Sn9Si (R3m)

Sn9Si was modelled from Ge9Si (R3m; itself made from Ge by substitution) by replacing Ge by Sn.

The DFT code relaxed the cell in PBEsol, with the DFT code's soft PAW datasets, plane waves to 420 eV, Gaussian smearing of 0.1 eV. A copy was also relaxed with the machine-learned potential PET-OMAD-S.

Computing times, on virtual CPUs of a shared Intel Xeon (Granite Rapids) server
Method | k-points | One run
PBEsol | 8×8×8 | 4.7 min on 2 CPUs
r2SCAN+rVV10 | 8×8×8 | 3.6 min on 2 CPUs
PET-OMAD-S | n/a | under 1 s on 1 CPU
One run is the wall time to compute the 10-atom cell from scratch, at fixed geometry with those k-points, plus any analysis of its bands, orbitals and charges, which differs between methods.

The density of states is a broadened average over interpolated bands, and can be 20% or more from the value at the Fermi level itself. The orbitals' densities at the program's own Fermi level add up to more than the PBEsol density of states. Two such values in three are over 10% too low, and some by half. In a related crystal, the density of states at E_F still moved on a denser k-mesh.

Property | Method and value
Formation energy (eV/atom) | PBEsol gives 0.053, PET-OMAD-S gives 0.052
Volume per atom (Å³) | PBEsol gives 33.29, PET-OMAD-S gives 33.16
Bulk modulus (GPa) | PET-OMAD-S gives 42
Density of states at E_F (states/eV per atom) | PBEsol gives 0.08

It has no band gap in PBEsol, and the states at the Fermi level are mainly Sn p.

At 0 K, PET-OMAD-S finds no imaginary vibration in a supercell of 40 atoms. In PBEsol it is unstable against its elements.

The crystal is trigonal (R3m). Its primitive cell in extended XYZ format, in Å:
10
Lattice="4.5465 0 0 2.2733 3.9374 0 0 -2.6249 18.5977" pbc="T T T"
Si 2.273 1.312 18.595
Sn 2.273 -1.312 17.86
Sn 2.273 -1.312 15.021
Sn 4.547 0 14.035
Sn 4.547 0 11.211
Sn 2.273 1.312 10.222
Sn 2.273 1.312 7.398
Sn 4.547 2.625 6.408
Sn 4.547 2.625 3.587
Sn 4.547 0 2.6